Na2TeO3 (Pma2)

Na2TeO3 was derived from Hg2TeO3 (Pma2) by replacing Hg by Na.

We optimised the atoms and lattice with plane-wave rVV10 in the DFT code, keeping the symmetry. We then ran r2SCAN+rVV10 on the result.

Computing times, on virtual CPUs of a shared Intel Xeon (Granite Rapids) server
Method | k-points | One run
rVV10 | 3×6×10 | 4.1 min on 1 CPU
r2SCAN+rVV10 | 3×6×10 | 94 s on 1 CPU
One run is the wall time to compute the 12-atom cell from scratch, at fixed geometry with those k-points, plus any analysis of its bands, orbitals and charges, which differs between methods.

An atom moved by 1.1 Å as the cell relaxed, so its bonds may not be those that it was built with. The cell's proportions changed by 27% as it relaxed. Spin-orbit coupling is left out of the properties listed below, though the crystal holds Te. The geometry comes from the rVV10 functional, which tends to make lattice constants too large, by up to about 3%.

The crystal is orthorhombic (Pma2). Its primitive cell in extended XYZ format, in Å:
12
Lattice="10.6435 0 0 0 4.8441 0 0 0 3.7457" pbc="T T T"
O 7.983 3.202 1.974
O 2.661 1.642 1.974
O 4.13 3.635 0.479
O 1.191 3.635 0.479
O 9.452 1.209 0.479
O 6.513 1.209 0.479
Te 2.661 3.565 1.735
Te 7.983 1.279 1.735
Na 1.055 1.221 0.114
Na 9.589 3.623 0.114
Na 4.267 1.221 0.114
Na 6.376 3.623 0.114

Na has 5 O at 2.28 to 2.51 Å; Te has 3 O at 1.93 to 1.94 Å.

Property | Method and value
Band gap (eV) | rVV10 gives 2.37, r2SCAN+rVV10 gives 2.75
Formation energy (eV/atom) | rVV10 gives −1.555
Volume per atom (Å³) | rVV10 gives 16.09

In rVV10 the gap is indirect; the valence edge is mainly O p.